Trigonal HfTa2NbN4 from first principles

This crystal was modelled from TiTa2NbN4 (R3m; itself made from NbN by substitution) by replacing Ti by Hf.

Method
Structure relaxed by PBE in a DFT program. Relaxed separately: the machine-learned potential PET-OMat-S.

Computing times, on virtual CPUs of a shared Intel Xeon (Granite Rapids) server
Method | k-points | One run
PBE | 15×15×15 | 1.9 min on 4 CPUs
PET-OMat-S | n/a | under 1 s on 1 CPU
One run is the wall time to compute the 8-atom cell from scratch, at fixed geometry with those k-points, plus any analysis of its bands, orbitals and charges, which differs between methods.

A machine-learned potential finds that this structure, once disturbed, distorts and gains at least 50 meV per atom. The density of states is a broadened average over interpolated bands, and can be 20% or more from the value at the Fermi level itself.

Structure
The crystal is trigonal (R3m). Its primitive cell in extended XYZ format, in Å:
8
Lattice="3.1551 0 0 -1.5776 -2.7324 0 0 1.8216 -10.2286" pbc="T T T"
N 1.578 -0.911 -10.18
N 1.578 -0.911 -2.564
N 1.578 0.911 -5.202
N 0 0 -7.635
Hf 0 -1.822 -1.285
Nb 0 0 -3.863
Ta 1.578 -0.911 -6.399
Ta 1.578 0.911 -8.9

Properties
Method | Formation energy (eV/atom) | Volume per atom (Å³) | Bulk modulus (GPa) | Density of states at E_F (states/eV per atom)
PBE | −1.080 | 11.02 | n/a | 0.36
PET-OMat-S | −1.148 | 11.10 | 279 | n/a

It has no band gap in PBE, and the states at the Fermi level are mainly Ta d and Nb d. With 19×19×19 k-points in place of 15×15×15, PBE gives a density of states at E_F of 0.39 states/eV per atom.

Stability
At 0 K, PET-OMat-S finds it unstable, with imaginary vibration in a supercell of 32 atoms (down to 199i cm⁻¹).